Computed properties of Hf3PtAl3Si2 (P-62m)

Hf3PtAl3Si2 was derived from Hf3IrAl3Si2 (P-62m) by replacing Ir by Pt.

Our DFT code relaxed the cell in r2SCAN, with our DFT code's soft PAW datasets, plane waves to 500 eV, Gaussian smearing of 0.1 eV. A copy was also relaxed with PBEsol (our DFT code).

Computing times, on virtual CPUs of a shared AMD EPYC server
Method | k-points | One run
r2SCAN (our DFT code) | 6×6×8 | 68 s on 1 CPU
PBEsol (our DFT code) | 6×6×8 | 38 s on 1 CPU
TPSS (VASP) | 6×6×8 | not given
SCAN+rVV10 (VASP) | 6×6×8 | not given
HSE06 (our DFT code) | 6×6×8 | 50 s on 8 CPUs
HISS (our DFT code) | 6×6×8 | 48 s on 8 CPUs
One run is the wall time to compute the 9-atom cell from scratch, at fixed geometry with those k-points, plus any analysis of its bands, orbitals and charges, which differs between methods.

The resistivity is only the part that phonons cause in a perfect, ordered crystal, by the Boltzmann equation with harmonic phonons and no thermal expansion. In tests, half of 74 compounds measured 1.1 to 2 times r2SCAN's value, or 1.2 to 2.1 times PBEsol's, in part from their defects. A quarter measured more, carbides often several times as much, and a few about a third less than was computed. Spin-orbit coupling is left out, and can matter with Hf or Pt: in tests with Ta, W, Re, Ir and Pt, leaving it out put the resistivity 4 to 36% low. With a mean free path under about 3 nm a real metal's resistivity begins to saturate. That is left out, and may be why PBEsol puts titanium's and vanadium's about 25% high. The mean over directions is the inverse of the mean conductivity, and is near a polycrystal's value.

Property | Method and value
Formation energy (eV/atom) | r2SCAN gives −0.756, PBEsol gives −0.746
Volume per atom (Å³) | r2SCAN gives 16.65, PBEsol gives 16.45
Resistivity from phonons at 300 K (mean over directions), in μΩ cm | PBEsol gives 135
Bulk modulus (GPa) | PBEsol gives 147

It has no band gap in r2SCAN, and the states at the Fermi level are mainly Hf d. It has none in HSE06 or HISS either.

At 0 K, PBEsol finds no imaginary vibration in a supercell of 108 atoms.

data_Hf3PtAl3Si2
_symmetry_space_group_name_H-M 'P-62m'
_symmetry_Int_Tables_number 189
_cell_length_a 6.707
_cell_length_b 6.707
_cell_length_c 3.846
_cell_angle_alpha 90
_cell_angle_beta 90
_cell_angle_gamma 120
loop_
_atom_site_label
_atom_site_fract_x
_atom_site_fract_y
_atom_site_fract_z
Al1 0 0.7503 0.5
Si1 0.3333 0.6667 0.5
Hf1 0 0.4111 0
Pt1 0 0 0